Relaxed structures: BiSbS3

In a sheet of BiSbS3, every Sb atom was replaced by P, Sc, As or In. Each began in the structure of BiSbS3, and the atoms and the in-plane lattice relaxed within its symmetry.

A sheet of BiSbS3, unstable to distortion according to a learned potential, relaxed in PBE (VASP):
10
Lattice="3.8815 0 0 -1.9407 7.3437 0 0 0 19.4291" pbc="T T F"
S 1.941 0.522 6.415
S 1.941 4.696 6.489
Sb 1.941 6.851 7.749
Bi 0 3.308 7.932
S 1.941 2.122 9.749
S 0 5.222 9.68
Bi 1.941 4.036 11.497
Sb 0 0.493 11.68
S 0 2.648 12.941
S 0 6.821 13.014

A sheet of BiPS3, unstable to distortion according to a learned potential, relaxed in PBE (VASP):
10
Lattice="3.6615 0 0 -1.8308 6.8068 0 0 0 19.1467" pbc="T T F"
S 1.831 0.362 6.204
S 1.831 4.324 6.235
P 1.831 6.164 7.223
Bi 0 2.845 7.909
S 0 4.983 9.416
S 1.831 1.824 9.731
Bi 1.831 3.962 11.238
P 0 0.642 11.924
S 0 2.483 12.912
S 0 6.444 12.943

A sheet of BiScS3, relaxed in PBE (VASP):
10
Lattice="3.686 0 0 -1.843 7.1501 0 0 0 19.4679" pbc="T T F"
S 1.843 4.042 6.216
S 1.843 0.439 6.881
Bi 0 2.819 7.729
Sc 1.843 6.085 7.664
S 0 5.106 9.257
S 1.843 2.044 10.211
Bi 1.843 4.331 11.739
Sc 0 1.065 11.804
S 0 6.711 12.587
S 0 3.108 13.252

A sheet of BiAsS3, unstable to distortion according to a learned potential, relaxed in PBE (VASP):
10
Lattice="3.7524 0 0 -1.8762 7.0364 0 0 0 19.2941" pbc="T T F"
S 1.876 0.414 6.374
S 1.876 4.45 6.357
As 1.876 6.412 7.512
Bi 0 3.034 7.914
S 0 5.082 9.524
S 1.876 1.955 9.77
Bi 1.876 4.003 11.38
As 0 0.624 11.783
S 0 2.587 12.937
S 0 6.623 12.92

A sheet of BiInS3, unstable to distortion according to a learned potential, relaxed in PBE (VASP):
10
Lattice="3.7964 0 0 -1.8982 7.3498 0 0 0 19.5259" pbc="T T F"
S 1.898 3.986 6.346
S 1.898 0.364 6.849
In 1.898 6.225 7.53
Bi 0 2.873 7.923
S 0 5.16 9.308
S 1.898 2.189 10.218
Bi 1.898 4.477 11.603
In 0 1.125 11.996
S 0 6.986 12.677
S 0 3.364 13.18

A sheet of BiAsS3, held on the lattice of BiSbS3, relaxed in PBE (VASP):
10
Lattice="3.8815 0 0 -1.9408 7.3436 0 0 0 19.4291" pbc="T T F"
S 1.941 4.66 6.502
S 1.941 0.302 6.587
As 1.941 6.621 7.668
Bi 0 3.224 7.987
S 0 5.216 9.648
S 1.941 2.128 9.782
Bi 1.941 4.119 11.442
As 0 0.722 11.761
S 0 7.042 12.842
S 0 2.684 12.927
